Orthorhombic In3GaAl2As6 from first principles

This crystal was derived from In3GaAl2Sb6 (Pmm2; itself made from AlSb by substitution) by replacing Sb by As.

How was it computed?
The geometry is from r2SCAN (VASP, 450 eV cutoff) under symmetry constraints. Single-point runs followed with G0W0@r2SCAN (VASP).

Computing times, on virtual CPUs of a shared Intel Xeon server
Method | k-points | One run
r2SCAN (VASP) | 6×2×4 | 3.9 min on 2 CPUs
mBJ (VASP) | 6×2×4 | 36 min on 2 CPUs
mBEEF (VASP) | 6×2×4 | 7.7 min on 1 CPU
SOGGA11-X (VASP) | 3×1×3 | 2.6 min on 4 CPUs
HSE06 (VASP) | 3×1×3 | 2.5 min on 4 CPUs
G0W0@r2SCAN (VASP) | 3×1×3 | 7.1 min on 12 CPUs
evGW@r2SCAN (VASP) | 3×1×2 | 7.6 min on 16 CPUs
One run is the wall time to compute the 12-atom cell from scratch, at fixed geometry with those k-points, plus any analysis of its bands, orbitals and charges, which differs between methods.

The G0W0@r2SCAN gap is rough, as its basis and k-mesh aren't fully converged. The thermal expansion is from quasi-harmonic theory to first order, for the perfect crystal. Against 74 measured crystals, r2SCAN's mean coefficient was typically 10% off, and one time in ten 30% or more. PBEsol's was no worse, at 9% and 21%. The phonons were computed in supercells, with k-meshes of their own. The learned potential's expansion is only a rough guide: typically 10% off PBEsol's, and at times a third or more.

Where are the atoms?
data_In3GaAl2As6
_symmetry_space_group_name_H-M 'Pmm2'
_symmetry_Int_Tables_number 25
_cell_length_a 4.158
_cell_length_b 12.474
_cell_length_c 5.898
_cell_angle_alpha 90
_cell_angle_beta 90
_cell_angle_gamma 90
loop_
_atom_site_label
_atom_site_fract_x
_atom_site_fract_y
_atom_site_fract_z
Al1 0.5 0.1667 0.4996
Ga1 0.5 0.5 0.5006
In1 0 0.3333 0
In2 0 0 0.9999
As1 0.5 0.333 0.7293
As2 0 0.1666 0.2716
As3 0.5 0 0.7285
As4 0 0.5 0.2701

What is known of its stability?
At 0 K, r2SCAN finds no imaginary vibration at the zone centre.

What does the calculation predict?
Band gap (eV): r2SCAN gives 0.87, G0W0@r2SCAN gives 1.27
Formation energy (eV/atom): r2SCAN gives −0.465
Volume per atom (Å³): r2SCAN gives 25.49
Mean linear thermal expansion coefficient at 300 K (10⁻⁶/K): r2SCAN gives 5.03

In r2SCAN the gap is direct; the valence edge is mainly As p; the conduction edge is mainly As s and In s. evGW@r2SCAN tends to overestimate gaps. The self-consistent evGW@r2SCAN in the program VASP gives a band gap of 1.28 eV. SOGGA11-X typically makes a semiconductor's gap 1.6 eV too wide. The hybrid SOGGA11-X in the program VASP disagrees on the band gap, giving 2.90 eV. PBEsol in the program VASP disagrees on the band gap, giving 0.36 eV.